ZrHfGeSiO8 (Pmmm)

ZrHfGeSiO8 was derived from SnGe2SiO8 (Pmmm; itself made from SiO2 by substitution) by replacing Sn by Zr, then replacing 50% of the Ge by Hf in an ordered pattern.

Structure relaxed by PBE in our DFT code. Also run on that structure: the hybrid B3LYP (VASP). Relaxed separately: the machine-learned potential SevenNet-0 and r2SCAN (our DFT code).

Computing times, on virtual CPUs of a shared Intel Xeon (Granite Rapids) server
Method | k-points | One run
PBE (our DFT code) | 8×4×4 | 51 s on 1 CPU
r2SCAN (our DFT code) | 8×4×4 | 80 s on 1 CPU
B3LYP (VASP) | 5×2×2 | not given
SevenNet-0 | n/a | under 1 s on 1 CPU
One run is the wall time to compute the 12-atom cell from scratch, at fixed geometry with those k-points, plus any analysis of its bands, orbitals and charges, which differs between methods.

A machine-learned potential finds that this structure, once disturbed, distorts and gains at least 19 meV per atom.

The crystal is orthorhombic (Pmmm). Its primitive cell in POSCAR format:
ZrHfGeSiO8
1.0
3.0387 0 0
0 6.7001 0
0 0 6.5635
O Si Hf Ge Zr
8 1 1 1 1
Direct
0 0 0.2803
0.5 0.6984 0.5
0 0 0.7197
0.5 0.3016 0.5
0 0.5 0.8186
0.5 0.1808 0
0 0.5 0.1814
0.5 0.8192 0
0 0 0
0.5 0 0.5
0.5 0.5 0
0 0.5 0.5

Hf has 6 O at 2.02 to 2.09 Å; Zr has 6 O at 2.02 to 2.09 Å; Si has 6 O at 1.84 to 1.94 Å.

Property | Method and value
Band gap (eV) | PBE gives 1.33, B3LYP gives 3.31, r2SCAN gives 2.21
Formation energy (eV/atom) | PBE gives −2.551, SevenNet-0 gives −2.612, r2SCAN gives −2.805
Volume per atom (Å³) | PBE gives 11.14, SevenNet-0 gives 11.12, r2SCAN gives 10.81
Bulk modulus (GPa) | PBE gives 203, SevenNet-0 gives 214
Harmonic-mean electron mass (m_e) | PBE gives 0.317, r2SCAN gives 0.368
Harmonic-mean hole mass (m_e) | PBE gives 2.71, r2SCAN gives 2.54
Shear modulus (GPa) | PBE gives 100, SevenNet-0 gives 96

In PBE the gap is direct; the valence edge is mainly O p.

At 0 K, PBE finds it unstable, with imaginary vibration at the zone centre (down to 138i cm⁻¹).